Relaxed structures: WB3

In WB3, every W atom was replaced by V, Cr or Mo. Each began in the structure of WB3, and the atoms and the lattice relaxed within its symmetry.

WB3 (R-3m), relaxed in rSCAN (VASP):
{"group": "R-3m", "cell": {"a": 5.191, "c": 9.404}, "sites": [["B", "18f", 0, 0.3349, 0], ["W", "6c", 0, 0, 0.1663]]}

WB3 (R-3m), relaxed in TM (VASP):
{"group": "R-3m", "cell": {"a": 5.193, "c": 9.334}, "sites": [["B", "18f", 0, 0.3354, 0], ["W", "6c", 0, 0, 0.1659]]}

WB3 (R-3m), relaxed in vdW-DF (SIESTA):
{"group": "R-3m", "cell": {"a": 5.241, "c": 9.569}, "sites": [["B", "18f", 0, 0.3346, 0], ["W", "6c", 0, 0, 0.1667]]}

VB3 (R-3m), relaxed in PBEsol (VASP):
{"group": "R-3m", "cell": {"a": 5.207, "c": 8.422}, "sites": [["B", "18f", 0, 0.3356, 0], ["V", "6c", 0, 0, 0.1674]]}

VB3 (R-3m), relaxed in LDA (GPAW):
{"group": "R-3m", "cell": {"a": 5.164, "c": 8.381}, "sites": [["B", "18f", 0, 0.3355, 0], ["V", "6c", 0, 0, 0.1673]]}

VB3 (R-3m), relaxed in rSCAN (VASP):
{"group": "R-3m", "cell": {"a": 5.167, "c": 8.693}, "sites": [["B", "18f", 0, 0.3346, 0], ["V", "6c", 0, 0, 0.1663]]}

VB3 (R-3m), relaxed in TM (VASP):
{"group": "R-3m", "cell": {"a": 5.193, "c": 8.509}, "sites": [["B", "18f", 0, 0.3356, 0], ["V", "6c", 0, 0, 0.1667]]}

VB3 (R-3m), relaxed in vdW-DF (SIESTA):
{"group": "R-3m", "cell": {"a": 5.201, "c": 9.023}, "sites": [["B", "18f", 0, 0.3341, 0], ["V", "6c", 0, 0, 0.1649]]}

CrB3 (R-3m), held on the lattice of WB3, relaxed in LDA (GPAW):
{"group": "R-3m", "cell": {"a": 5.155, "c": 9.256}, "sites": [["B", "18f", 0, 0.3315, 0], ["Cr", "6c", 0, 0, 0.163]]}

CrB3 (R-3m), held on the lattice of WB3, relaxed in TM (VASP):
{"group": "R-3m", "cell": {"a": 5.194, "c": 9.334}, "sites": [["B", "18f", 0, 0.3318, 0], ["Cr", "6c", 0, 0, 0.1624]]}
